Relaxed structures: SrRuO3

In SrRuO3, one Sr atom in 8 (10-fold site) was replaced by K or Pb. All runs used one cell of 40 atoms, in which the atoms and the lattice relaxed.

SrRuO3 (C2221), relaxed in HSE06 (doubtful: the cells may differ in a second way, such as a distortion that only some of them made, so their differences needn't come from the stated change):
{"group": "C222_1", "cell": {"a": 5.475, "b": 9.855, "c": 9.256}, "sites": [["O", "4a", 0.0823, 0.5, 0.5], ["O", "4b", 0, 0.1665, 0.25], ["O", "8c", 0.1818, 0.2546, 0.9733], ["O", "8c", 0.2298, 0.4141, 0.2262], ["Ru", "8c", 0.0341, 0.3292, 0.379], ["Sr", "4a", 0.0301, 0, 0.5], ["Sr", "4b", 0, 0.3545, 0.75]]}

K substituting for Sr (10-fold site) in SrRuO3 (C2221), 1 in 8, relaxed in r2SCAN:
{"group": "C2", "cell": {"a": 19.43, "b": 9.635, "c": 5.59, "beta": 106.34}, "sites": [["K", "2a", 0, 0.784, 0], ["O", "2a", 0, 0.2949, 0], ["O", "2b", 0, 0.7977, 0.5], ["O", "4c", 0.0115, 0.0418, 0.7427], ["O", "4c", 0.0123, 0.5278, 0.2559], ["O", "4c", 0.1125, 0.3783, 0.7889], ["O", "4c", 0.1165, 0.8768, 0.3102], ["O", "4c", 0.1253, 0.1262, 0.5574], ["O", "4c", 0.1272, 0.621, 0.0605], ["O", "4c", 0.137, 0.8758, 0.8231], ["O", "4c", 0.1382, 0.3718, 0.3152], ["O", "4c", 0.2374, 0.7109, 0.4757], ["O", "4c", 0.2376, 0.215, 0.9755], ["O", "4c", 0.2492, 0.9547, 0.249], ["Ru", "4c", 0.0659, 0.9574, 0.5336], ["Ru", "4c", 0.0659, 0.4561, 0.0327], ["Ru", "4c", 0.1837, 0.7925, 0.1541], ["Ru", "4c", 0.1847, 0.2937, 0.6509], ["Sr", "2b", 0, 0.2839, 0.5], ["Sr", "4c", 0.1201, 0.6288, 0.5931], ["Sr", "4c", 0.1245, 0.1232, 0.0967], ["Sr", "4c", 0.2496, 0.968, 0.7491]]}

K substituting for Sr (10-fold site) in SrRuO3 (C2221), 1 in 8, relaxed in PBEsol:
{"group": "C2", "cell": {"a": 19.383, "b": 9.565, "c": 5.556, "beta": 106.27}, "sites": [["K", "2a", 0, 0.7823, 0], ["O", "2a", 0, 0.294, 0], ["O", "2b", 0, 0.7975, 0.5], ["O", "4c", 0.0125, 0.0418, 0.7434], ["O", "4c", 0.0132, 0.5272, 0.256], ["O", "4c", 0.1116, 0.3788, 0.7811], ["O", "4c", 0.1153, 0.8769, 0.302], ["O", "4c", 0.1253, 0.1263, 0.5504], ["O", "4c", 0.1273, 0.6208, 0.0534], ["O", "4c", 0.138, 0.8756, 0.8174], ["O", "4c", 0.1393, 0.3711, 0.309], ["O", "4c", 0.2363, 0.7111, 0.4741], ["O", "4c", 0.2367, 0.2151, 0.9737], ["O", "4c", 0.2491, 0.955, 0.2496], ["Ru", "4c", 0.0663, 0.9575, 0.5303], ["Ru", "4c", 0.0663, 0.4555, 0.0295], ["Ru", "4c", 0.1832, 0.7926, 0.1504], ["Ru", "4c", 0.1843, 0.294, 0.6468], ["Sr", "2b", 0, 0.2826, 0.5], ["Sr", "4c", 0.1197, 0.6293, 0.5898], ["Sr", "4c", 0.1246, 0.1232, 0.0937], ["Sr", "4c", 0.2497, 0.9699, 0.7497]]}

Pb substituting for Sr (10-fold site) in SrRuO3 (C2221), 1 in 8, relaxed in r2SCAN:
{"group": "C2", "cell": {"a": 19.525, "b": 9.599, "c": 5.608, "beta": 106.52}, "sites": [["O", "2a", 0, 0.2936, 0], ["O", "2b", 0, 0.7955, 0.5], ["O", "4c", 0.0131, 0.5318, 0.2525], ["O", "4c", 0.0132, 0.0335, 0.7565], ["O", "4c", 0.1109, 0.88, 0.2787], ["O", "4c", 0.1113, 0.3763, 0.7849], ["O", "4c", 0.1248, 0.1255, 0.5505], ["O", "4c", 0.1258, 0.6235, 0.0499], ["O", "4c", 0.1387, 0.3732, 0.3129], ["O", "4c", 0.139, 0.8727, 0.8104], ["O", "4c", 0.2355, 0.2134, 0.9732], ["O", "4c", 0.2359, 0.7144, 0.4725], ["O", "4c", 0.2499, 0.9546, 0.2493], ["Pb", "2a", 0, 0.7945, 0], ["Ru", "4c", 0.0656, 0.9574, 0.5313], ["Ru", "4c", 0.0656, 0.4557, 0.0302], ["Ru", "4c", 0.1844, 0.2933, 0.6484], ["Ru", "4c", 0.1846, 0.7922, 0.1465], ["Sr", "2b", 0, 0.2809, 0.5], ["Sr", "4c", 0.1222, 0.6264, 0.5904], ["Sr", "4c", 0.1249, 0.1251, 0.0947], ["Sr", "4c", 0.2496, 0.4687, 0.249]]}

Pb substituting for Sr (10-fold site) in SrRuO3 (C2221), 1 in 8, relaxed in PBEsol:
{"group": "C2", "cell": {"a": 19.47, "b": 9.547, "c": 5.561, "beta": 106.38}, "sites": [["O", "2a", 0, 0.293, 0], ["O", "2b", 0, 0.7957, 0.5], ["O", "4c", 0.0137, 0.0373, 0.7515], ["O", "4c", 0.0138, 0.533, 0.2515], ["O", "4c", 0.1099, 0.8787, 0.2731], ["O", "4c", 0.1104, 0.3768, 0.7766], ["O", "4c", 0.1256, 0.6235, 0.0427], ["O", "4c", 0.1256, 0.1249, 0.5436], ["O", "4c", 0.1393, 0.8726, 0.8057], ["O", "4c", 0.1396, 0.3723, 0.307], ["O", "4c", 0.2347, 0.7142, 0.4706], ["O", "4c", 0.2349, 0.2141, 0.9718], ["O", "4c", 0.2499, 0.955, 0.2486], ["Pb", "2a", 0, 0.7845, 0], ["Ru", "4c", 0.0661, 0.4549, 0.0274], ["Ru", "4c", 0.0662, 0.9578, 0.5286], ["Ru", "4c", 0.184, 0.7928, 0.1429], ["Ru", "4c", 0.1841, 0.2935, 0.6445], ["Sr", "2b", 0, 0.2797, 0.5], ["Sr", "4c", 0.1224, 0.6265, 0.5877], ["Sr", "4c", 0.1242, 0.1247, 0.0906], ["Sr", "4c", 0.2497, 0.4709, 0.2486]]}

Pb substituting for Sr (10-fold site) in SrRuO3 (C2221), 1 in 8, relaxed in HSE06 (doubtful: the cells may differ in a second way, such as a distortion that only some of them made, so their differences needn't come from the stated change):
{"group": "C2", "cell": {"a": 19.457, "b": 9.416, "c": 5.706, "beta": 107.02}, "sites": [["O", "2a", 0, 0.2949, 0], ["O", "2b", 0, 0.7967, 0.5], ["O", "4c", 0.013, 0.0271, 0.7604], ["O", "4c", 0.0131, 0.52, 0.2611], ["O", "4c", 0.1112, 0.8841, 0.2825], ["O", "4c", 0.1119, 0.3803, 0.7872], ["O", "4c", 0.125, 0.1258, 0.5646], ["O", "4c", 0.1258, 0.6235, 0.0644], ["O", "4c", 0.1386, 0.8689, 0.8109], ["O", "4c", 0.1394, 0.3702, 0.3141], ["O", "4c", 0.2366, 0.7202, 0.4788], ["O", "4c", 0.237, 0.2192, 0.9814], ["O", "4c", 0.2494, 0.9525, 0.2486], ["Pb", "2a", 0, 0.8108, 0], ["Ru", "4c", 0.064, 0.4564, 0.0326], ["Ru", "4c", 0.0644, 0.9576, 0.5337], ["Ru", "4c", 0.1854, 0.7909, 0.1516], ["Ru", "4c", 0.1862, 0.2926, 0.6548], ["Sr", "2b", 0, 0.2872, 0.5], ["Sr", "4c", 0.122, 0.6245, 0.5935], ["Sr", "4c", 0.1276, 0.1288, 0.1008], ["Sr", "4c", 0.2496, 0.4624, 0.2481]]}
